Relaxed structures: MgHgH3F

In MgHgH3F, every Mg atom was replaced by Ca, Zn or Cd. Each began in the structure of MgHgH3F, and the atoms and the lattice relaxed within its symmetry.

MgHgH3F (Amm2), unstable to distortion according to a learned potential, relaxed in PBE+D3(BJ):
{"group": "Amm2", "cell": {"a": 3.098, "b": 6.48, "c": 7.126}, "sites": [["F", "2a", 0, 0, 0.3285], ["H", "2a", 0, 0, 0.6935], ["H", "4e", 0.5, 0.1996, 0.0239], ["Hg", "2a", 0, 0, 0.9449], ["Mg", "2b", 0.5, 0, 0.4854]]}
